Crystal record: Ca2Sn2SbP (P4mm)

Ca2Sn2SbP was built from Ca2Sn2AsP (P4mm) by replacing As by Sb.

Our DFT code relaxed the cell in r2SCAN, with our DFT code's soft PAW datasets, plane waves to 500 eV, Gaussian smearing of 0.1 eV. A copy was also relaxed with PBEsol (our DFT code).

Computing times, on virtual CPUs of a shared AMD EPYC server
Method | k-points | One run
r2SCAN (our DFT code) | 10×10×5 | 82 s on 1 CPU
PBEsol (our DFT code) | 10×10×5 | 69 s on 1 CPU
LAK (VASP) | 10×10×5 | not given
mBEEF (VASP) | 10×10×5 | not given
HSE03 (our DFT code) | 8×8×4 | 62 s on 6 CPUs
HSE06 (our DFT code) | 8×8×4 | 60 s on 6 CPUs
One run is the wall time to compute the 6-atom cell from scratch, at fixed geometry with those k-points, plus any analysis of its bands, orbitals and charges, which differs between methods.

The formation energy's elemental references include orthorhombic P. The plasma energy is the unscreened one, from the bands' slopes on the Fermi surface, which was sampled on a fine grid of its own, and not on the k-mesh. It is not the plasmon's energy, which is shifted by transitions between bands. Among metals that have been measured, Drude fits to optical data mostly come within 10% of such values for simple and noble metals. They are up to about 40% lower for transition metals and their compounds, and lower still for strongly correlated ones. The mean over directions is a root mean square, and can be far from the value in any one direction: here the values in the basal plane and along c differ by a factor of up to 3.3. The resistivity is only the part that phonons cause in a perfect, ordered crystal, by the Boltzmann equation with harmonic phonons and no thermal expansion. In tests, half of 74 compounds measured 1.1 to 2 times r2SCAN's value, or 1.2 to 2.1 times PBEsol's, in part from their defects. A quarter measured more, carbides often several times as much, and a few about a third less than was computed. The mean over directions is the inverse of the mean conductivity, and is near a polycrystal's value.

Property | Method and value
Formation energy (eV/atom) | r2SCAN gives −0.737, PBEsol gives −0.654
Volume per atom (Å³) | r2SCAN gives 28.80, PBEsol gives 27.83
Resistivity from phonons at 300 K (mean over directions), in μΩ cm | r2SCAN gives 37.2, PBEsol gives 31.5
Drude plasma energy (mean over directions), in eV | r2SCAN gives 4.15, PBEsol gives 4.12

It has no band gap in r2SCAN. It has none in HSE03 or HSE06 either.

At 0 K, r2SCAN finds no imaginary vibration in a supercell of 108 atoms.

Tetragonal, P4mm (No. 99), with a = 4.321 Å, c = 9.252 Å
P 1b (1/2, 1/2, 0.991)
Ca 1a (0, 0, 0.993), 1b (1/2, 1/2, 0.298)
Sb 1a (0, 0, 0.341)
Sn 1a (0, 0, 0.637), 1b (1/2, 1/2, 0.720)